Computed properties of CdSn3S4 (R-3m)

The starting structure is that of Pb3CdSe4 (R-3m), with Pb replaced by Sn and Se replaced by S.

Method
The geometry is from PBE (VASP, 450 eV cutoff) under symmetry constraints. Values from the machine-learned potential PET-MAD-S 1.6 follow a separate relaxation.

Computing times, on virtual CPUs of a shared server
Method | k-points | Work | Runs | Total CPU time
PBE (VASP) | 7×7×7 | 6 cells of 8 atoms, relaxed | 33 | 68 min
MS2 (VASP) | 7×7×7 | 6 cells of 8 atoms, fixed geometry | 12 | 2.3 h
PET-MAD-S 1.6 | n/a | 6 cells of 8 atoms, relaxed, some with phonons and elastic constants | 64 | 1.2 min
This crystal was computed as one of a series. A total includes any relaxation, mostly from another method's geometry, and further runs for band edges, spin states, other properties or references, whose cells and meshes can differ.

A machine-learned potential finds that this structure, once disturbed, distorts and gains at least 12 meV per atom. The formation energy's elemental references include the S8 molecule.

Properties
Method | Band gap (eV) | Formation energy (eV/atom) | Volume per atom (Å³) | Bulk modulus (GPa)
PBE | 0.09 | −0.419 | 23.98 | n/a
PET-MAD-S 1.6 | n/a | −0.499 | 23.52 | 60

The PBE gap is so narrow that the bands may be crossed or inverted.

Stability
At 0 K, PET-MAD-S 1.6 finds it unstable, with imaginary vibration in a supercell of 32 atoms (down to 79i cm⁻¹).

Structure
The crystal is trigonal (R-3m). Its primitive cell in JSON:
{"lattice_angstrom": [[0.0, -2.044, 3.5404], [0.0, -2.044, -3.5404], [13.2538, 2.044, -1.1801]], "species": ["S", "S", "S", "S", "Cd", "Sn", "Sn", "Sn"], "fractional": [[0.7526, 0.8763, 0.6288], [0.258, 0.629, 0.8869], [0.742, 0.371, 0.1131], [0.2474, 0.1237, 0.3712], [0.0, 0.0, 0.0], [0.4951, 0.7475, 0.2426], [0.0, 0.5, 0.5], [0.5049, 0.2525, 0.7574]]}

Cd has 6 S at 2.80 Å; Sn has 6 S at 2.91 to 2.92 Å.